Relaxed structures: Au3Ag3Sn2

In Au3Ag3Sn2, every Sn atom was replaced by Ga, In or Sb. Each began in the structure of Au3Ag3Sn2, and the atoms and the lattice relaxed within its symmetry.

Au3Ag3Ga2 (P-6m2), held on the lattice of Au3Ag3Sn2, relaxed in PBEsol (GPAW):
{"group": "P-6m2", "cell": {"a": 5.968, "c": 4.773}, "sites": [["Ag", "3j", 0.3293, 0.1646, 0], ["Au", "3k", 0.0016, 0.5008, 0.5], ["Ga", "1b", 0, 0, 0.5], ["Ga", "1c", "1/3", "2/3", 0]]}
